Relaxed structures: TaTiSi2

Films of TaTiSi2 with (11-20) faces were cut to different thicknesses. Each has the bulk's composition, and bare surfaces. Indices refer to the conventional cell of the ordered crystal (R-3m). On the cubic axes of the simpler crystal in which Ti and Ta aren't told apart, (11-20) is of the type {110}. The in-plane lattice was held at the bulk's, and all atoms relaxed.

The (11-20) surface of TaTiSi2 (R-3m), 3.6 Å film, relaxed in PBEsol (VASP):
8
Lattice="6.2494 0.0001 0 -2.0362 5.8333 0 0 0 14.784" pbc="T T F"
Si 1.051 1.565 6.204
Si 3.163 4.269 6.204
Ti 3.125 0 6.864
Ta -1.018 2.917 7.027
Ta 0 0 7.757
Ti 2.107 2.917 7.92
Si 4.181 1.352 8.58
Si 0.032 4.481 8.58

The (11-20) surface of TaTiSi2 (R-3m), 5.4 Å film, relaxed in PBEsol (VASP):
12
Lattice="6.2494 0.0001 0 -2.0362 5.8333 0 0 0 16.5679" pbc="T T F"
Si 1.026 1.47 6.316
Si 3.187 4.363 6.316
Ti 3.125 0 6.492
Ta -1.018 2.917 6.904
Ta 0 0 8.284
Si 4.035 1.285 8.284
Ti 2.107 2.917 8.284
Si 0.178 4.548 8.284
Ta -1.018 2.917 9.664
Ti 3.125 0 10.076
Si 1.026 1.47 10.252
Si 3.187 4.363 10.252

The (11-20) surface of TaTiSi2 (R-3m), 7.1 Å film, relaxed in PBEsol (VASP):
16
Lattice="6.2494 0.0001 0 -2.0362 5.8333 0 0 0 18.3519" pbc="T T F"
Si 1.015 1.506 6.222
Si 3.199 4.328 6.222
Ti 3.125 0 6.82
Ta -1.018 2.917 6.941
Ta 0 0 8.045
Ti 2.107 2.917 8.063
Si 4.135 1.433 8.532
Si 0.078 4.401 8.532
Si 1.096 1.484 9.82
Si 3.117 4.35 9.82
Ti 3.125 0 10.288
Ta -1.018 2.917 10.307
Ta 0 0 11.411
Ti 2.107 2.917 11.532
Si 4.217 1.411 12.13
Si -0.003 4.422 12.13
